Hf2Ni2GeSi3 (Pm)

This crystal was derived from Ti2Ni2GeSi3 (Pm; itself made from NiSi by substitution) by replacing Ti by Hf.

The geometry is from PBE (VASP, 500 eV cutoff) under symmetry constraints. Values from the machine-learned potential SevenNet-l3i5 follow a separate relaxation.

Computing times, on virtual CPUs of a shared server
Method | k-points | One run
PBE (VASP) | 6×12×5 | 6.6 min on 2 CPUs
r2SCAN (VASP) | 6×12×5 | 6.1 min on 6 CPUs
SevenNet-l3i5 | n/a | 1.1 s on 1 CPU
One run is the wall time to compute the 8-atom cell from scratch, at fixed geometry with those k-points, plus any analysis of its bands, orbitals and charges, which differs between methods.

The density of states is a broadened average over interpolated bands, and can be 20% or more from the value at the Fermi level itself. The properties listed below are for a state with no moment on Ni.

The crystal is monoclinic (Pm). Its primitive cell in fractional coordinates:
a, b, c = 6.06, 3.028, 6.733 Å; α, β, γ = 90°, 90.59°, 90°
Si 0.8238 0.5 0.5876
Si 0.1776 0 0.5034
Si 0.6772 0 0.0059
Hf 0.4981 0.5 0.3125
Hf 0.9967 0.5 0.1938
Ni 0.521 0 0.6788
Ni 0.9899 0 0.8113
Ge 0.3158 0.5 0.9066

Method | Formation energy (eV/atom) | Volume per atom (Å³) | Bulk modulus (GPa) | Density of states at E_F (states/eV per atom)
PBE | −0.380 | 15.44 | n/a | 0.55
SevenNet-l3i5 | −0.441 | 15.67 | 137 | n/a

It has no band gap in PBE, and the states at the Fermi level are mainly Hf d and Ni d.

At 0 K, SevenNet-l3i5 finds it unstable, with imaginary vibration in a supercell of 16 atoms (down to 27i cm⁻¹).